Orthorhombic NaNiNO4 from first principles

The starting structure is that of LiMnCO4 (P21/c), with Mn replaced by Ni, C replaced by N, and Li replaced by Na.

Method
VASP relaxed the atoms and the lattice in PBE+U, with PBE PAW potentials (N, O, Na_pv, Ni_pv), a 520 eV cutoff, Gaussian smearing of 0.05 eV, U = 6.2 eV on Ni d and 6×3×2 k-points along the computed cell's own vectors. r2SCAN was run once at that geometry, with no U, from the same starting spins. The spins are collinear and spin–orbit coupling is left out, so no moment has an orbital part. An atom's moment is the part within a sphere round it, so the atoms' moments needn't add up to the cell's. In a test, such moments on V to Ni lay typically 0.2 to 0.4 μB from measured ordered moments. In a test, a search of spin orders like the one below ended with antiparallel spins for three in four known antiferromagnets, and with parallel ones for seven in eight ferromagnets.

Computing times, on virtual CPUs of a shared Intel Xeon server
Method | k-points | Work | Runs | Total CPU time
PBE+U (VASP) | 6×3×2 | 1 cell of 28 atoms, relaxed | 6 | 6.1 h
r2SCAN (VASP) | 6×3×2 | 1 cell of 28 atoms, fixed geometry | 1 | 96 min
A total includes any relaxation, mostly from another method's geometry, and further runs for band edges, spin states, other properties or references, whose cells and meshes can differ.

The PBE+U formation energy is against the pure elements, each relaxed by the same method but with no U on Ni. It includes the fitted corrections of Wang et al. (2021) that the Materials Project uses: −0.687 eV for each O and −2.541 eV for each Ni. In a test on known compounds, such values lay typically 0.05 eV per atom from measured enthalpies, and over 0.18 in one case of ten. It doesn't show whether the crystal is stable against other compounds.

Structure
The crystal is orthorhombic (Pnma). Its 28-atom cell in fractional coordinates:
a, b, c = 3.589, 9.829, 10.282 Å; α, β, γ = 90°, 90°, 90°
N 0.75 0.6301 0.3555
N 0.75 0.8699 0.8555
N 0.25 0.1301 0.1445
N 0.25 0.3699 0.6445
O 0.75 0.5244 0.2871
O 0.75 0.9756 0.7871
O 0.25 0.0244 0.2129
O 0.25 0.4756 0.7129
O 0.75 0.1079 0.5003
O 0.75 0.3921 0.0003
O 0.25 0.6079 0.9997
O 0.25 0.8921 0.4997
O 0.75 0.7479 0.2974
O 0.75 0.7521 0.7974
O 0.25 0.2479 0.2026
O 0.25 0.2521 0.7026
O 0.75 0.6255 0.4775
O 0.75 0.8745 0.9775
O 0.25 0.1255 0.0225
O 0.25 0.3745 0.5225
Na 0.75 0.2936 0.3739
Na 0.75 0.2064 0.8739
Na 0.25 0.7936 0.1261
Na 0.25 0.7064 0.6261
Ni 0.75 0.5818 0.9336
Ni 0.25 0.0818 0.5664
Ni 0.75 0.9182 0.4336
Ni 0.25 0.4182 0.0664

Spin moments in μB, in the same order of atoms:
PBE+U: 0.00 0.00 0.00 0.00 0.00 0.00 0.00 0.00 0.14 0.14 0.14 0.14 0.02 0.02 0.02 0.02 0.00 0.00 0.00 0.00 0.00 0.00 0.00 0.00 1.77 1.77 1.77 1.77
r2SCAN: 0.00 0.00 0.00 0.00 0.00 0.00 0.00 0.00 0.24 0.24 0.24 0.24 0.03 0.03 0.03 0.03 0.00 0.00 0.00 0.00 0.00 0.00 0.00 0.00 1.66 1.66 1.66 1.66

Results
Property | Method and value
Net spin moment of the 28-atom cell | PBE+U gives 8.00 μB, r2SCAN gives 8.00 μB
Formation energy | PBE+U gives −1.171 eV/atom
Volume | PBE+U gives 12.96 Å³ per atom

In PBE+U the state given has parallel spins, and a gap at the computed k-points. Its spins started with sizes of 3 μB on Ni. The crystal was first relaxed from a start with parallel spins, and two other patterns of signs were then tried at that geometry. The first state is the one given. The nearest other had antiparallel spins that cancel, and lay within 1 meV per atom of Ni of it, above or below. So small a difference leaves the true order open. The relaxation kept the symmetry of the atoms and their starting spins. Any distortions of under 0.02 Å were then averaged out. The crystal started in the space group P21/c and ended in Pnma.